Orthorhombic Ru2Ni3Pt5Pd2 from first principles

Ru2Ni3Pt5Pd2 was built from RuPt4Pd (P4/mmm) by replacing 37.5% of the Pt by Ni in an ordered pattern.

Structure relaxed by PBEsol in a DFT program. Relaxed separately: the hybrid HSE06 and the machine-learned potential PET-OMat-S.

Computing times, on virtual CPUs of a shared AMD EPYC server
Method | k-points | One run
PBEsol | 7×7×7 | 2.1 min on 4 CPUs
HSE06 | 7×7×7 | 4 min on 16 CPUs
HSE12 | 7×7×7 | 5.1 min on 16 CPUs
PET-OMat-S | n/a | under 1 s on 1 CPU
One run is the wall time to compute the 12-atom cell from scratch, at fixed geometry with those k-points, plus any analysis of its bands, orbitals and charges, which differs between methods.

HSE06 tends to make a metal's bands too wide and its moments too large, so a GGA is often nearer to measurement. The density of states is a broadened average over interpolated bands, and can be 20% or more from the value at the Fermi level itself. The spins were started parallel, and another order may lie lower.

The crystal is orthorhombic, Imm2 (No. 44), with a = 3.751 Å, b = 3.792 Å, c = 22.912 Å. Its sites are Ru 2a (0, 0, 0.0033), 2a (0, 0, 0.5034); Pd 2b (0, 1/2, 0.2482), 2b (1/2, 0, 0.2489); Pt 2a (0, 0, 0.1636), 2a (0, 0, 0.8330), 2b (0, 1/2, 0.0833), 2b (0, 1/2, 0.4197), 2b (1/2, 0, 0.4187); Ni 2a (0, 0, 0.6632), 2a (0, 0, 0.3342), 2b (1/2, 0, 0.0806).

Property | PBEsol | HSE06 | PET-OMat-S
Formation energy (eV/atom) | −0.007 | n/a | −0.014
Spin moment per atom (μB) | 0.01 | 0.77 | n/a
Volume per atom (Å³) | 13.58 | n/a | 14.13
Bulk modulus (GPa) | 262 | n/a | 218
Density of states within 0.4 eV of E_F (states/eV per atom) | 1.50 | 0.57 | n/a
Shear modulus (GPa) | 103 | n/a | 89

It has no band gap in PBEsol, and the states at the Fermi level are mainly Ni d and Pt d. It has none in HSE06 or HSE12 either.

At 0 K, PBEsol finds no imaginary vibration at the zone centre. Its PBEsol energy of mixing from RuPt4Pd and RuNi4Pd in the P4/mmm structure is −19 meV/atom.